Crystal record: NaMnRhF6 (P42nm)

The starting structure is that of LiNiRhF6 (P42nm), with Ni replaced by Mn, and Li replaced by Na.

VASP relaxed the atoms and the lattice in PBE+U, with PBE PAW potentials (F, Na_pv, Mn_pv, Rh_pv), a 520 eV cutoff, Gaussian smearing of 0.05 eV, U = 3.9 eV on Mn d and 5×5×2 k-points along the computed cell's own vectors. r2SCAN was run once at that geometry, with no U, from the same starting spins. The spins are collinear and spin–orbit coupling is left out, so no moment has an orbital part. An atom's moment is the part within a sphere round it, so the atoms' moments needn't add up to the cell's. In a test, such moments on V to Ni lay typically 0.2 to 0.4 μB from measured ordered moments. In a test, a search of spin orders like the one below ended with antiparallel spins for three in four known antiferromagnets, and with parallel ones for seven in eight ferromagnets.

Computing times, on virtual CPUs of a shared server
Method | k-points | Work | Runs | Total CPU time
PBE+U (VASP) | 5×5×2 | 1 cell of 18 atoms, relaxed | 4 | 47 min
r2SCAN (VASP) | 5×5×2 | 1 cell of 18 atoms, fixed geometry | 1 | 38 min
A total includes any relaxation, mostly from another method's geometry, and further runs for band edges, spin states, other properties or references, whose cells and meshes can differ.

The PBE+U formation energy is against the pure elements, each relaxed by the same method but with no U on Mn. It includes the fitted corrections of Wang et al. (2021) that the Materials Project uses: −0.462 eV for each F and −1.668 eV for each Mn. In a test on known compounds, such values lay typically 0.05 eV per atom from measured enthalpies, and over 0.18 in one case of ten. It doesn't show whether the crystal is stable against other compounds.

Net spin moment of the 18-atom cell: PBE+U gives 0.00 μB, r2SCAN gives 0.00 μB
Formation energy: PBE+U gives −2.529 eV/atom
Volume: PBE+U gives 13.55 Å³ per atom

In PBE+U the state given has antiparallel spins that cancel, and a gap at the computed k-points. Its spins started with sizes of 5 μB on Mn. The crystal was first relaxed from a start with parallel spins, and one other pattern of signs was then tried at that geometry. That lay 1 meV per atom of Mn below the first state, so it was relaxed in its turn and is the one given. The first had parallel spins, with a net moment of 10.00 μB for this cell. So small a difference leaves the true order open. The relaxation kept the symmetry of the atoms and their starting spins. Any distortions of under 0.02 Å were then averaged out.

The crystal is tetragonal (P42nm). Its 18-atom cell in fractional coordinates:
a, b, c = 4.963, 4.963, 9.902 Å; α, β, γ = 90°, 90°, 90°
F 0.1803 0.8197 0.4903
F 0.8197 0.1803 0.4903
F 0.3197 0.3197 0.9903
F 0.6803 0.6803 0.9903
F 0.1956 0.8044 0.1832
F 0.8044 0.1956 0.1832
F 0.3044 0.3044 0.6832
F 0.6956 0.6956 0.6832
F 0.7868 0.2132 0.8256
F 0.2132 0.7868 0.8256
F 0.7132 0.7132 0.3256
F 0.2868 0.2868 0.3256
Na 0.5 0.5 0.4996
Na 0 0 0.9996
Mn 0.5 0.5 0.1695
Mn 0 0 0.6695
Rh 0.5 0.5 0.8325
Rh 0 0 0.3325

Spin moments in μB, in the same order of atoms:
PBE+U: −0.01 −0.01 0.01 0.01 0.01 0.01 −0.01 −0.01 −0.01 −0.01 0.01 0.01 0.00 0.00 4.66 −4.66 −0.04 0.04
r2SCAN: −0.02 −0.02 0.02 0.02 0.02 0.02 −0.02 −0.02 −0.02 −0.02 0.02 0.02 0.00 0.00 4.59 −4.59 −0.06 0.06